Relaxed structures: W3SnS7Se

One point defect at a time was put into W3SnS7Se: S vacancy (site 3 of 7); W vacancy (site 2 of 3); F interstitial. The perfect cell has 36 atoms. Its lattice was held, and the atoms relaxed.

W3SnS7Se (P3m1), relaxed in r2SCAN+rVV10:
{"group": "P3m1", "cell": {"a": 3.286, "c": 24.965}, "sites": [["S", "1a", 0, 0, 0.3139], ["S", "1a", 0, 0, 0.436], ["S", "1a", 0, 0, 0.8126], ["S", "1a", 0, 0, 0.9348], ["S", "1b", "1/3", "2/3", 0.19], ["S", "1b", "1/3", "2/3", 0.5583], ["S", "1b", "1/3", "2/3", 0.6901], ["Se", "1b", "1/3", "2/3", 0.0621], ["Sn", "1a", 0, 0, 0.6242], ["W", "1a", 0, 0, 0.1294], ["W", "1b", "1/3", "2/3", 0.375], ["W", "1b", "1/3", "2/3", 0.8737]]}

W3SnS7Se (P3m1), relaxed in rVV10:
{"group": "P3m1", "cell": {"a": 3.337, "c": 24.895}, "sites": [["S", "1a", 0, 0, 0.3131], ["S", "1a", 0, 0, 0.4371], ["S", "1a", 0, 0, 0.8113], ["S", "1a", 0, 0, 0.9354], ["S", "1b", "1/3", "2/3", 0.1912], ["S", "1b", "1/3", "2/3", 0.5568], ["S", "1b", "1/3", "2/3", 0.6916], ["Se", "1b", "1/3", "2/3", 0.061], ["Sn", "1a", 0, 0, 0.6241], ["W", "1a", 0, 0, 0.1298], ["W", "1b", "1/3", "2/3", 0.3751], ["W", "1b", "1/3", "2/3", 0.8734]]}

A neutral S vacancy (site 3 of 7) in W3SnS7Se (P3m1), 36-atom cell, relaxed in r2SCAN+rVV10 (doubtful: the cells may differ in a second way, such as a distortion that only some of them made, so their differences needn't come from the stated change):
35
Lattice="4.9288 2.8457 0 4.9288 -2.8457 0 0 0 -24.9649" pbc="T T T"
S 4.924 -2.737 -23.347
S 3.28 0.109 -23.347
S 6.566 0.109 -23.347
W 3.28 -1.788 -21.823
W 6.567 -1.788 -21.821
W 4.924 1.057 -21.822
S 4.923 -2.737 -20.299
S 3.28 0.107 -20.296
S 6.568 0.111 -20.296
S 6.551 -1.787 -17.246
S 4.879 1.063 -17.212
S 3.447 -1.873 -17.092
Sn 6.572 0.134 -15.699
Sn 3.224 0.071 -15.634
Sn 0.216 -0.017 -15.361
S 8.121 -0.832 -13.962
S 4.911 -0.749 -13.961
S 4.929 -2.734 -10.909
S 3.277 0.111 -10.905
S 6.568 0.12 -10.904
W 3.283 -1.784 -9.382
W 6.568 -1.782 -9.383
W 4.923 1.062 -9.382
S 4.926 -2.732 -7.857
S 3.281 0.114 -7.856
S 6.568 0.115 -7.856
S 3.281 -1.782 -4.755
S 6.566 -1.782 -4.755
S 4.924 1.063 -4.755
W 4.924 -2.731 -3.243
W 3.281 0.115 -3.243
W 6.566 0.115 -3.243
Se 3.281 -1.782 -1.562
Se 6.566 -1.782 -1.562
Se 4.923 1.063 -1.562

A neutral S vacancy (site 3 of 7) in W3SnS7Se (P3m1), 36-atom cell, relaxed in rVV10 (doubtful: the cells may differ in a second way, such as a distortion that only some of them made, so their differences needn't come from the stated change):
35
Lattice="5.0053 2.8898 0 5.0053 -2.8898 0 0 0 -24.8953" pbc="T T T"
S 5.037 -2.8 -23.322
S 3.367 0.092 -23.322
S 6.703 0.09 -23.322
W 3.367 -1.836 -21.781
W 6.705 -1.835 -21.776
W 5.036 1.053 -21.776
S 5.033 -2.798 -20.237
S 3.367 0.086 -20.231
S 6.708 0.093 -20.23
S 6.632 -1.913 -17.271
S 5.054 1.134 -17.271
S 3.729 -2.058 -16.832
Sn 6.665 0.047 -15.79
Sn 3.373 0.126 -15.79
Sn 0.259 -0.055 -14.692
S 7.988 -0.895 -13.844
S 4.851 -0.549 -13.844
S 4.968 -2.75 -10.922
S 3.286 0.14 -10.91
S 6.63 0.153 -10.91
W 3.294 -1.783 -9.372
W 6.632 -1.779 -9.372
W 4.96 1.104 -9.372
S 4.964 -2.747 -7.83
S 3.292 0.143 -7.824
S 6.631 0.146 -7.824
S 3.33 -1.806 -4.79
S 6.667 -1.806 -4.79
S 4.998 1.084 -4.79
W 4.999 -2.769 -3.261
W 3.33 0.12 -3.262
W 6.667 0.12 -3.262
Se 3.331 -1.806 -1.548
Se 6.668 -1.806 -1.548
Se 4.999 1.083 -1.548

A neutral W vacancy (site 2 of 3) in W3SnS7Se (P3m1), 36-atom cell, relaxed in r2SCAN+rVV10:
35
Lattice="4.9288 2.8457 0 4.9288 -2.8457 0 0 0 -24.9649" pbc="T T T"
S 3.273 0.003 -23.325
S 6.559 0.003 -23.325
S 9.844 0.003 -23.325
W 6.559 -1.894 -21.8
W 4.916 0.951 -21.8
W 8.202 0.951 -21.8
S 3.273 0.003 -20.274
S 6.559 0.003 -20.274
S 9.845 0.003 -20.274
S 6.559 -1.894 -17.186
S 4.916 0.951 -17.191
S 8.202 0.951 -17.192
Sn 3.273 0.003 -15.542
Sn 6.558 0.003 -15.542
Sn 9.844 0.002 -15.542
S 6.559 -1.894 -13.895
S 4.916 0.951 -13.899
S 8.202 0.951 -13.903
S 3.342 -0.11 -10.85
S 9.712 -0.001 -10.85
S 6.621 0.119 -10.85
W 4.916 0.951 -9.675
W 8.202 0.951 -9.031
S 3.407 0.002 -7.864
S 6.492 0.12 -7.864
S 4.847 2.732 -7.864
S 6.559 -1.894 -4.764
S 4.916 0.951 -4.756
S 8.202 0.951 -4.76
W 3.272 0.003 -3.249
W 6.559 0.002 -3.249
W 9.845 0.003 -3.249
Se 6.559 -1.894 -1.568
Se 4.916 0.951 -1.567
Se 8.202 0.951 -1.567

A neutral W vacancy (site 2 of 3) in W3SnS7Se (P3m1), 36-atom cell, relaxed in rVV10:
35
Lattice="5.0053 2.8898 0 5.0053 -2.8898 0 0 0 -24.8953" pbc="T T T"
S 3.323 0.003 -23.275
S 6.66 0.003 -23.275
S 9.997 0.003 -23.275
W 6.66 -1.924 -21.73
W 4.992 0.966 -21.73
W 8.329 0.966 -21.73
S 3.323 0.003 -20.185
S 6.66 0.003 -20.185
S 9.997 0.003 -20.185
S 6.66 -1.924 -17.175
S 4.992 0.966 -17.182
S 8.329 0.966 -17.181
Sn 3.324 0.003 -15.499
Sn 6.66 0.003 -15.499
Sn 9.997 0.002 -15.499
S 6.66 -1.924 -13.817
S 4.992 0.966 -13.826
S 8.329 0.966 -13.825
S 3.391 -0.106 -10.854
S 9.869 -0.001 -10.854
S 6.721 0.116 -10.854
W 4.992 0.966 -9.674
W 8.329 0.966 -9.002
S 3.458 0.002 -7.832
S 6.594 0.12 -7.832
S 4.924 2.777 -7.832
S 6.66 -1.924 -4.777
S 4.992 0.966 -4.768
S 8.329 0.966 -4.77
W 3.323 0.003 -3.244
W 6.661 0.002 -3.244
W 9.998 0.004 -3.244
Se 6.66 -1.924 -1.53
Se 4.992 0.966 -1.53
Se 8.329 0.966 -1.529

A neutral F interstitial in W3SnS7Se (P3m1), 36-atom cell, relaxed in r2SCAN+rVV10:
{"group": "P31m", "cell": {"a": 5.691, "c": 24.965}, "sites": [["F", "1a", 0, 0, 0.1267], ["S", "3c", 0, 0.3332, 0.3104], ["S", "3c", 0, 0.3333, 0.8093], ["S", "3c", 0, 0.3335, 0.4423], ["S", "3c", 0, 0.6589, 0.1903], ["S", "3c", 0, 0.6595, 0.0627], ["S", "3c", 0, 0.6667, 0.686], ["S", "3c", 0, 0.6667, 0.5639], ["Se", "3c", 0, 0.3331, 0.9371], ["Sn", "3c", 0, 0.6667, 0.3765], ["W", "3c", 0, 0.3333, 0.625], ["W", "3c", 0, 0.3576, 0.1265], ["W", "3c", 0, 0.6666, 0.8698]]}

A neutral F interstitial in W3SnS7Se (P3m1), 36-atom cell, relaxed in rVV10:
{"group": "P31m", "cell": {"a": 5.78, "c": 24.895}, "sites": [["F", "1a", 0, 0, 0.1271], ["S", "3c", 0, 0.3331, 0.309], ["S", "3c", 0, 0.3333, 0.808], ["S", "3c", 0, 0.3335, 0.444], ["S", "3c", 0, 0.6586, 0.1916], ["S", "3c", 0, 0.6593, 0.062], ["S", "3c", 0, 0.6667, 0.6868], ["S", "3c", 0, 0.6667, 0.5628], ["Se", "3c", 0, 0.3331, 0.9381], ["Sn", "3c", 0, 0.6667, 0.3767], ["W", "3c", 0, 0.3333, 0.6248], ["W", "3c", 0, 0.3585, 0.1268], ["W", "3c", 0, 0.6666, 0.8694]]}
